Orthorhombic Pb2ZnV2O8 from first principles

The starting structure is that of Mg2CoV2O8 (Cmce), with Co replaced by Zn, and Mg replaced by Pb.

Method
VASP relaxed the atoms and the lattice in PBE+U, with PBE PAW potentials (O, V_pv, Zn, Pb_d), a 520 eV cutoff, Gaussian smearing of 0.05 eV, U = 3.25 eV on V d and 4×4×3 k-points along the computed cell's own vectors. r2SCAN was run once at that geometry, with no U, from the same starting spins. The spins are collinear and spin–orbit coupling is left out, so no moment has an orbital part. An atom's moment is the part within a sphere round it, so the atoms' moments needn't add up to the cell's.

Computing times, on virtual CPUs of a shared server
Method | k-points | Work | Runs | Total CPU time
PBE+U (VASP) | 4×4×3 | 1 cell of 26 atoms, relaxed | 5 | 3.5 h
r2SCAN (VASP) | 4×4×3 | 1 cell of 26 atoms, fixed geometry | 1 | 88 min
A total includes any relaxation, mostly from another method's geometry, and further runs for band edges, spin states, other properties or references, whose cells and meshes can differ.

A machine-learned potential finds that the relaxed structure, once disturbed, distorts and gains about 72 meV per atom or more. The PBE+U formation energy is against the pure elements, each relaxed by the same method but with no U on V. It includes the fitted corrections of Wang et al. (2021) that the Materials Project uses: −0.687 eV for each O and −1.700 eV for each V. In a test on known compounds, such values lay typically 0.05 eV per atom from measured enthalpies, and over 0.18 in one case of ten. It doesn't show whether the crystal is stable against other compounds.

Structure
The crystal is orthorhombic, Cmce (No. 64), with a = 7.438 Å, b = 13.111 Å, c = 8.432 Å. These and the sites are of the conventional cell, and the computed one has 26 atoms.

Element | Site | Position | Spin moment in PBE+U (μB) | Spin moment in r2SCAN (μB)
O | 16g | 0.1893, 0.1094, 0.0345 | 0.00 | 0.00
O | 8f | 0, 0.2213, 0.2576 | 0.00 | 0.00
O | 8f | 0, 0.4918, 0.2183 | 0.00 | 0.00
V | 8f | 0, 0.1067, 0.1502 | 0.00 | 0.00
Zn | 4b | 0, 0, 1/2 | 0.00 | 0.00
Pb | 8e | 1/4, 0.3418, 1/4 | 0.00 | 0.00

Results
Property | Method and value
Net spin moment of the 26-atom cell | PBE+U gives 0.00 μB, r2SCAN gives 0.00 μB
Formation energy | PBE+U gives −1.999 eV/atom
Volume | PBE+U gives 15.81 Å³ per atom

In PBE+U the state given has no atom with a moment of 0.1 μB or more, and a gap at the computed k-points. Its spins started with sizes of 3 μB on V. The crystal was first relaxed from a start with parallel spins, and two other patterns of signs were then tried at that geometry. Both ended with much the same moments as the first. An order that wasn't tried may lie lower. The relaxation kept the symmetry of the atoms and their starting spins. Any distortions of under 0.02 Å were then averaged out.